Relaxed structures: YSi2

A uniaxial stress strained YSi2 along [1-100]. Positive strain is tensile. The atoms and the rest of the lattice relaxed, so that the only stress is the imposed one.

YSi2 (P6/mmm), relaxed in SCAN+rVV10 (VASP):
{"group": "P6/mmm", "cell": {"a": 4.051, "c": 3.979}, "sites": [["Si", "2d", "1/3", "2/3", 0.5], ["Y", "1a", 0, 0, 0]]}

YSi2 (P6/mmm), relaxed in HISS (our DFT code):
{"group": "P6/mmm", "cell": {"a": 4.01, "c": 4.034}, "sites": [["Si", "2d", "1/3", "2/3", 0.5], ["Y", "1a", 0, 0, 0]]}

YSi2 (P6/mmm), +1.2% uniaxial strain along [1-100], relaxed in r2SCAN (our DFT code):
{"group": "Cmmm", "cell": {"a": 3.98, "b": 7.154, "c": 4.005}, "sites": [["Si", "4j", 0, 0.336, 0.5], ["Y", "2a", 0, 0, 0]]}

YSi2 (P6/mmm), +1.2% uniaxial strain along [1-100], relaxed in PBEsol (GPAW):
{"group": "Cmmm", "cell": {"a": 4.001, "b": 7.149, "c": 3.889}, "sites": [["Si", "4j", 0, 0.3356, 0.5], ["Y", "2a", 0, 0, 0]]}

YSi2 (P6/mmm), +1.2% uniaxial strain along [1-100], relaxed in LDA (our DFT code):
{"group": "Cmmm", "cell": {"a": 3.966, "b": 7.085, "c": 3.863}, "sites": [["Si", "4j", 0, 0.3355, 0.5], ["Y", "2a", 0, 0, 0]]}

YSi2 (P6/mmm), +1.2% uniaxial strain along [1-100], relaxed in r2SCAN+rVV10 (VASP):
{"group": "Cmmm", "cell": {"a": 3.972, "b": 7.143, "c": 3.989}, "sites": [["Si", "4j", 0, 0.336, 0.5], ["Y", "2a", 0, 0, 0]]}

YSi2 (P6/mmm), +1.2% uniaxial strain along [1-100], relaxed in SCAN+rVV10 (VASP):
{"group": "Cmmm", "cell": {"a": 3.955, "b": 7.1, "c": 4.0}, "sites": [["Si", "4j", 0, 0.3357, 0.5], ["Y", "2a", 0, 0, 0]]}

YSi2 (P6/mmm), +1.2% uniaxial strain along [1-100], relaxed in HSE06 (our DFT code):
{"group": "Cmmm", "cell": {"a": 3.954, "b": 7.101, "c": 4.014}, "sites": [["Si", "4j", 0, 0.3351, 0.5], ["Y", "2a", 0, 0, 0]]}

YSi2 (P6/mmm), +1.2% uniaxial strain along [1-100], relaxed in HISS (our DFT code):
{"group": "Cmmm", "cell": {"a": 3.952, "b": 7.028, "c": 4.035}, "sites": [["Si", "4j", 0, 0.3345, 0.5], ["Y", "2a", 0, 0, 0]]}

YSi2 (P6/mmm), +2.4% uniaxial strain along [1-100], relaxed in r2SCAN (our DFT code):
{"group": "Cmmm", "cell": {"a": 3.936, "b": 7.239, "c": 4.01}, "sites": [["Si", "4j", 0, 0.337, 0.5], ["Y", "2a", 0, 0, 0]]}

YSi2 (P6/mmm), +2.4% uniaxial strain along [1-100], relaxed in PBEsol (GPAW):
{"group": "Cmmm", "cell": {"a": 3.943, "b": 7.233, "c": 3.902}, "sites": [["Si", "4j", 0, 0.3368, 0.5], ["Y", "2a", 0, 0, 0]]}

YSi2 (P6/mmm), +2.4% uniaxial strain along [1-100], relaxed in LDA (our DFT code):
{"group": "Cmmm", "cell": {"a": 3.912, "b": 7.169, "c": 3.873}, "sites": [["Si", "4j", 0, 0.3368, 0.5], ["Y", "2a", 0, 0, 0]]}

YSi2 (P6/mmm), +2.4% uniaxial strain along [1-100], relaxed in r2SCAN+rVV10 (VASP):
{"group": "Cmmm", "cell": {"a": 3.928, "b": 7.228, "c": 3.993}, "sites": [["Si", "4j", 0, 0.337, 0.5], ["Y", "2a", 0, 0, 0]]}

YSi2 (P6/mmm), +2.4% uniaxial strain along [1-100], relaxed in SCAN+rVV10 (VASP):
{"group": "Cmmm", "cell": {"a": 3.91, "b": 7.185, "c": 4.004}, "sites": [["Si", "4j", 0, 0.3368, 0.5], ["Y", "2a", 0, 0, 0]]}

YSi2 (P6/mmm), +2.4% uniaxial strain along [1-100], relaxed in HSE06 (our DFT code):
{"group": "Cmmm", "cell": {"a": 3.88, "b": 7.185, "c": 4.035}, "sites": [["Si", "4j", 0, 0.3369, 0.5], ["Y", "2a", 0, 0, 0]]}

YSi2 (P6/mmm), +2.4% uniaxial strain along [1-100], relaxed in HISS (our DFT code):
{"group": "Cmmm", "cell": {"a": 3.892, "b": 7.112, "c": 4.042}, "sites": [["Si", "4j", 0, 0.3357, 0.5], ["Y", "2a", 0, 0, 0]]}

YSi2 (P6/mmm), +3.6% uniaxial strain along [1-100], relaxed in r2SCAN (our DFT code):
{"group": "Cmmm", "cell": {"a": 3.895, "b": 7.323, "c": 4.014}, "sites": [["Si", "4j", 0, 0.338, 0.5], ["Y", "2a", 0, 0, 0]]}

YSi2 (P6/mmm), +3.6% uniaxial strain along [1-100], relaxed in PBEsol (GPAW):
{"group": "Cmmm", "cell": {"a": 3.903, "b": 7.318, "c": 3.908}, "sites": [["Si", "4j", 0, 0.3378, 0.5], ["Y", "2a", 0, 0, 0]]}

YSi2 (P6/mmm), +3.6% uniaxial strain along [1-100], relaxed in LDA (our DFT code):
{"group": "Cmmm", "cell": {"a": 3.874, "b": 7.253, "c": 3.877}, "sites": [["Si", "4j", 0, 0.3377, 0.5], ["Y", "2a", 0, 0, 0]]}

YSi2 (P6/mmm), +3.6% uniaxial strain along [1-100], relaxed in r2SCAN+rVV10 (VASP):
{"group": "Cmmm", "cell": {"a": 3.889, "b": 7.312, "c": 3.997}, "sites": [["Si", "4j", 0, 0.3378, 0.5], ["Y", "2a", 0, 0, 0]]}

YSi2 (P6/mmm), +3.6% uniaxial strain along [1-100], relaxed in SCAN+rVV10 (VASP):
{"group": "Cmmm", "cell": {"a": 3.878, "b": 7.269, "c": 4.004}, "sites": [["Si", "4j", 0, 0.3375, 0.5], ["Y", "2a", 0, 0, 0]]}

YSi2 (P6/mmm), +3.6% uniaxial strain along [1-100], relaxed in HSE06 (our DFT code):
{"group": "Cmmm", "cell": {"a": 3.862, "b": 7.269, "c": 4.034}, "sites": [["Si", "4j", 0, 0.3377, 0.5], ["Y", "2a", 0, 0, 0]]}

YSi2 (P6/mmm), +3.6% uniaxial strain along [1-100], relaxed in HISS (our DFT code):
{"group": "Cmmm", "cell": {"a": 3.851, "b": 7.195, "c": 4.044}, "sites": [["Si", "4j", 0, 0.3369, 0.5], ["Y", "2a", 0, 0, 0]]}

YSi2 (P6/mmm), +3.6% uniaxial strain along [1-100], other dimensions held, relaxed in r2SCAN (our DFT code):
{"group": "Cmmm", "cell": {"a": 4.081, "b": 7.323, "c": 3.981}, "sites": [["Si", "4j", 0, 0.3359, 0.5], ["Y", "2a", 0, 0, 0]]}

YSi2 (P6/mmm), +3.6% uniaxial strain along [1-100], other dimensions held, relaxed in PBEsol (GPAW):
{"group": "Cmmm", "cell": {"a": 4.078, "b": 7.318, "c": 3.875}, "sites": [["Si", "4j", 0, 0.3359, 0.5], ["Y", "2a", 0, 0, 0]]}

YSi2 (P6/mmm), +3.6% uniaxial strain along [1-100], other dimensions held, relaxed in LDA (our DFT code):
{"group": "Cmmm", "cell": {"a": 4.042, "b": 7.253, "c": 3.849}, "sites": [["Si", "4j", 0, 0.3358, 0.5], ["Y", "2a", 0, 0, 0]]}

YSi2 (P6/mmm), +3.6% uniaxial strain along [1-100], other dimensions held, relaxed in r2SCAN+rVV10 (VASP):
{"group": "Cmmm", "cell": {"a": 4.075, "b": 7.312, "c": 3.963}, "sites": [["Si", "4j", 0, 0.3359, 0.5], ["Y", "2a", 0, 0, 0]]}

YSi2 (P6/mmm), +3.6% uniaxial strain along [1-100], other dimensions held, relaxed in SCAN+rVV10 (VASP):
{"group": "Cmmm", "cell": {"a": 4.051, "b": 7.269, "c": 3.979}, "sites": [["Si", "4j", 0, 0.3356, 0.5], ["Y", "2a", 0, 0, 0]]}

YSi2 (P6/mmm), +3.6% uniaxial strain along [1-100], other dimensions held, relaxed in HSE06 (our DFT code):
{"group": "Cmmm", "cell": {"a": 4.051, "b": 7.269, "c": 3.986}, "sites": [["Si", "4j", 0, 0.3356, 0.5], ["Y", "2a", 0, 0, 0]]}

YSi2 (P6/mmm), +3.6% uniaxial strain along [1-100], other dimensions held, relaxed in HISS (our DFT code):
{"group": "Cmmm", "cell": {"a": 4.01, "b": 7.195, "c": 4.034}, "sites": [["Si", "4j", 0, 0.3349, 0.5], ["Y", "2a", 0, 0, 0]]}
